Trigonal Sn2Te3S from first principles

This crystal was derived from SnS2 (Fd-3m) by replacing 75% of the S by Se in an ordered pattern, then replacing Se by Te.

How was it computed?
VASP relaxed the cell in r2SCAN, with PBE PAW potentials (S, Sn_d, Te), a 520 eV cutoff, Gaussian smearing of 0.1 eV. A copy was also relaxed with PBEsol (Quantum ESPRESSO) and the machine-learned potential MACE-MPA-0.

Computing times, on virtual CPUs of a shared Intel Xeon server
Method | k-points | One run
r2SCAN (VASP) | 6×6×6 | not given
PBEsol (Quantum ESPRESSO) | 6×6×6 | 6.1 min on 16 CPUs
LAK (VASP) | 6×6×6 | not given
HSE06 (VASP) | 3×3×3 | not given
MACE-MPA-0 | n/a | under 1 s on 1 CPU
One run is the wall time to compute the 12-atom cell from scratch, at fixed geometry with those k-points, plus any analysis of its bands, orbitals and charges, which differs between methods.

The formation energy's elemental references include the S8 molecule. The density of states is a broadened average over interpolated bands, and can be 20% or more from the value at the Fermi level itself.

Where are the atoms?
The crystal is trigonal (R-3m). Its primitive cell in POSCAR format:
Sn2Te3S
1.0
0 5.6305 5.6305
5.8611 -0.2306 5.8611
5.6305 5.6305 0
Te S Sn
6 2 4
Direct
0.8945 0.3689 0.3683
0.3683 0.3689 0.8945
0.3683 0.3689 0.3683
0.3555 0.8811 0.8817
0.8817 0.8811 0.3555
0.8817 0.8811 0.8817
0.3951 0.8146 0.3951
0.8549 0.4354 0.8549
0.125 0.625 0.625
0.625 0.125 0.625
0.625 0.625 0.125
0.625 0.625 0.625

What is known of its stability?
At 0 K, MACE-MPA-0 finds no imaginary vibration at the zone centre.

What does the calculation predict?
Method | Formation energy (eV/atom) | Volume per atom (Å³) | Bulk modulus (GPa) | Density of states within 0.4 eV of E_F (states/eV per atom)
r2SCAN | −0.190 | 31.58 | n/a | 0.40
PBEsol | −0.155 | 29.66 | n/a | 0.52
MACE-MPA-0 | −0.170 | 31.52 | 24 | n/a

It has no band gap in r2SCAN, and the states at the Fermi level are mainly Te p.